Relaxed structures: CoAg7

In CoAg7, every Co atom was replaced by Ni, Mo, Ru or Rh. Each began in the structure of CoAg7, and the atoms and the lattice relaxed within its symmetry.

CoAg7 (I4/mmm), spin-polarized, relaxed in PBEsol:
{"group": "I4/mmm", "cell": {"a": 5.662, "c": 7.987}, "sites": [["Ag", "2b", 0, 0, 0.5], ["Ag", "4c", 0, 0.5, 0], ["Ag", "8f", 0.25, 0.25, 0.25], ["Co", "2a", 0, 0, 0]]}

CoAg7 (I4/mmm), spin-polarized, relaxed in r2SCAN:
{"group": "I4/mmm", "cell": {"a": 5.773, "c": 8.031}, "sites": [["Ag", "2b", 0, 0, 0.5], ["Ag", "4c", 0, 0.5, 0], ["Ag", "8f", 0.25, 0.25, 0.25], ["Co", "2a", 0, 0, 0]]}

CoAg7 (I4/mmm), spin-polarized, relaxed in HSE06:
{"group": "I4/mmm", "cell": {"a": 5.821, "c": 8.127}, "sites": [["Ag", "2b", 0, 0, 0.5], ["Ag", "4c", 0, 0.5, 0], ["Ag", "8f", 0.25, 0.25, 0.25], ["Co", "2a", 0, 0, 0]]}

CoAg7 (I4/mmm), spin-polarized, relaxed in HISS:
{"group": "I4/mmm", "cell": {"a": 5.822, "c": 8.145}, "sites": [["Ag", "2b", 0, 0, 0.5], ["Ag", "4c", 0, 0.5, 0], ["Ag", "8f", 0.25, 0.25, 0.25], ["Co", "2a", 0, 0, 0]]}

MoAg7 (I4/mmm), spin-polarized, not the ground state, relaxed in r2SCAN:
{"group": "I4/mmm", "cell": {"a": 5.829, "c": 8.32}, "sites": [["Ag", "2b", 0, 0, 0.5], ["Ag", "4c", 0, 0.5, 0], ["Ag", "8f", 0.25, 0.25, 0.25], ["Mo", "2a", 0, 0, 0]]}

MoAg7 (I4/mmm), spin-polarized, not the ground state, relaxed in HISS:
{"group": "I4/mmm", "cell": {"a": 5.897, "c": 8.417}, "sites": [["Ag", "2b", 0, 0, 0.5], ["Ag", "4c", 0, 0.5, 0], ["Ag", "8f", 0.25, 0.25, 0.25], ["Mo", "2a", 0, 0, 0]]}

RhAg7 (Fm-3m), relaxed in PBEsol:
{"group": "Fm-3m", "cell": {"a": 8.03}, "sites": [["Ag", "4b", 0, 0, 0.5], ["Ag", "24d", 0, 0.25, 0.25], ["Rh", "4a", 0, 0, 0]]}

RhAg7 (started in Fm-3m), relaxed in HSE06:
{"group": "I4/mmm", "cell": {"a": 5.776, "c": 8.173}, "sites": [["Ag", "2b", 0, 0, 0.5], ["Ag", "4c", 0, 0.5, 0], ["Ag", "8f", 0.25, 0.25, 0.25], ["Rh", "2a", 0, 0, 0]]}

RhAg7 (started in Fm-3m), relaxed in HISS:
{"group": "I4/mmm", "cell": {"a": 5.775, "c": 8.176}, "sites": [["Ag", "2b", 0, 0, 0.5], ["Ag", "4c", 0, 0.5, 0], ["Ag", "8f", 0.25, 0.25, 0.25], ["Rh", "2a", 0, 0, 0]]}
